Relaxed structures: InGa4P3As2

In InGa4P3As2, every P atom was replaced by N or Sb. Each began in the structure of InGa4P3As2, and the atoms and the lattice relaxed within its symmetry.

InGa4P3As2 (R3m), relaxed in r2SCAN (our DFT code):
{"group": "R3m", "cell": {"a": 3.978, "c": 48.834}, "sites": [["As", "3a", 0, 0, 0.1465], ["As", "3a", 0, 0, 0.952], ["Ga", "3a", 0, 0, 0.0022], ["Ga", "3a", 0, 0, 0.3991], ["Ga", "3a", 0, 0, 0.6017], ["Ga", "3a", 0, 0, 0.7961], ["In", "3a", 0, 0, 0.2004], ["P", "3a", 0, 0, 0.3507], ["P", "3a", 0, 0, 0.5536], ["P", "3a", 0, 0, 0.7477]]}

InGa4P3As2 (R3m), relaxed in PBE0 (our DFT code):
{"group": "R3m", "cell": {"a": 3.982, "c": 48.886}, "sites": [["As", "3a", 0, 0, 0.1467], ["As", "3a", 0, 0, 0.9519], ["Ga", "3a", 0, 0, 0.0022], ["Ga", "3a", 0, 0, 0.3992], ["Ga", "3a", 0, 0, 0.6016], ["Ga", "3a", 0, 0, 0.7962], ["In", "3a", 0, 0, 0.2004], ["P", "3a", 0, 0, 0.3507], ["P", "3a", 0, 0, 0.5534], ["P", "3a", 0, 0, 0.7478]]}

InGa4P3As2 (R3m), relaxed in LDA (CP2K):
{"group": "R3m", "cell": {"a": 3.942, "c": 48.397}, "sites": [["As", "3a", 0, 0, 0.048], ["As", "3a", 0, 0, 0.8535], ["Ga", "3a", 0, 0, 0.2039], ["Ga", "3a", 0, 0, 0.3984], ["Ga", "3a", 0, 0, 0.6008], ["Ga", "3a", 0, 0, 0.9977], ["In", "3a", 0, 0, 0.7997], ["P", "3a", 0, 0, 0.2523], ["P", "3a", 0, 0, 0.4465], ["P", "3a", 0, 0, 0.6493]]}

InGa4N3As2 (R3m), relaxed in r2SCAN (our DFT code):
{"group": "R3m", "cell": {"a": 3.577, "c": 44.512}, "sites": [["As", "3a", 0, 0, 0.0453], ["As", "3a", 0, 0, 0.8545], ["Ga", "3a", 0, 0, 0.2124], ["Ga", "3a", 0, 0, 0.4029], ["Ga", "3a", 0, 0, 0.6015], ["Ga", "3a", 0, 0, 0.9905], ["In", "3a", 0, 0, 0.7956], ["N", "3a", 0, 0, 0.256], ["N", "3a", 0, 0, 0.4463], ["N", "3a", 0, 0, 0.6451]]}

InGa4N3As2 (R3m), relaxed in PBEsol (our DFT code):
{"group": "R3m", "cell": {"a": 3.56, "c": 44.676}, "sites": [["As", "3a", 0, 0, 0.045], ["As", "3a", 0, 0, 0.8543], ["Ga", "3a", 0, 0, 0.2128], ["Ga", "3a", 0, 0, 0.4032], ["Ga", "3a", 0, 0, 0.6015], ["Ga", "3a", 0, 0, 0.9901], ["In", "3a", 0, 0, 0.7956], ["N", "3a", 0, 0, 0.2561], ["N", "3a", 0, 0, 0.4463], ["N", "3a", 0, 0, 0.6451]]}

InGa4N3As2 (R3m), relaxed in HSE06 (our DFT code):
{"group": "R3m", "cell": {"a": 3.574, "c": 44.533}, "sites": [["As", "3a", 0, 0, 0.0453], ["As", "3a", 0, 0, 0.8544], ["Ga", "3a", 0, 0, 0.2124], ["Ga", "3a", 0, 0, 0.403], ["Ga", "3a", 0, 0, 0.6015], ["Ga", "3a", 0, 0, 0.9905], ["In", "3a", 0, 0, 0.7955], ["N", "3a", 0, 0, 0.2559], ["N", "3a", 0, 0, 0.4464], ["N", "3a", 0, 0, 0.645]]}

InGa4N3As2 (R3m), relaxed in LDA (CP2K):
{"group": "R3m", "cell": {"a": 3.541, "c": 44.42}, "sites": [["As", "3a", 0, 0, 0.1456], ["As", "3a", 0, 0, 0.9549], ["Ga", "3a", 0, 0, 0.0098], ["Ga", "3a", 0, 0, 0.3985], ["Ga", "3a", 0, 0, 0.597], ["Ga", "3a", 0, 0, 0.7873], ["In", "3a", 0, 0, 0.2043], ["N", "3a", 0, 0, 0.3549], ["N", "3a", 0, 0, 0.5537], ["N", "3a", 0, 0, 0.7439]]}

InGa4Sb3As2 (R3m), relaxed in r2SCAN (our DFT code):
{"group": "R3m", "cell": {"a": 4.27, "c": 52.513}, "sites": [["As", "3a", 0, 0, 0.0489], ["As", "3a", 0, 0, 0.8527], ["Ga", "3a", 0, 0, 0.002], ["Ga", "3a", 0, 0, 0.1995], ["Ga", "3a", 0, 0, 0.3956], ["Ga", "3a", 0, 0, 0.6009], ["In", "3a", 0, 0, 0.8026], ["Sb", "3a", 0, 0, 0.2502], ["Sb", "3a", 0, 0, 0.4463], ["Sb", "3a", 0, 0, 0.6513]]}

InGa4Sb3As2 (R3m), relaxed in PBEsol (our DFT code):
{"group": "R3m", "cell": {"a": 4.255, "c": 52.324}, "sites": [["As", "3a", 0, 0, 0.1473], ["As", "3a", 0, 0, 0.951], ["Ga", "3a", 0, 0, 0.3991], ["Ga", "3a", 0, 0, 0.6044], ["Ga", "3a", 0, 0, 0.8006], ["Ga", "3a", 0, 0, 0.9979], ["In", "3a", 0, 0, 0.1973], ["Sb", "3a", 0, 0, 0.3487], ["Sb", "3a", 0, 0, 0.5538], ["Sb", "3a", 0, 0, 0.7499]]}

InGa4Sb3As2 (R3m), relaxed in HSE06 (our DFT code):
{"group": "R3m", "cell": {"a": 4.275, "c": 52.567}, "sites": [["As", "3a", 0, 0, 0.0489], ["As", "3a", 0, 0, 0.8524], ["Ga", "3a", 0, 0, 0.002], ["Ga", "3a", 0, 0, 0.1995], ["Ga", "3a", 0, 0, 0.396], ["Ga", "3a", 0, 0, 0.6009], ["In", "3a", 0, 0, 0.8023], ["Sb", "3a", 0, 0, 0.2502], ["Sb", "3a", 0, 0, 0.4465], ["Sb", "3a", 0, 0, 0.6513]]}

InGa4Sb3As2 (R3m), relaxed in LDA (CP2K):
{"group": "R3m", "cell": {"a": 4.223, "c": 51.887}, "sites": [["As", "3a", 0, 0, 0.049], ["As", "3a", 0, 0, 0.8528], ["Ga", "3a", 0, 0, 0.0019], ["Ga", "3a", 0, 0, 0.1995], ["Ga", "3a", 0, 0, 0.3956], ["Ga", "3a", 0, 0, 0.6008], ["In", "3a", 0, 0, 0.8026], ["Sb", "3a", 0, 0, 0.2502], ["Sb", "3a", 0, 0, 0.4463], ["Sb", "3a", 0, 0, 0.6513]]}
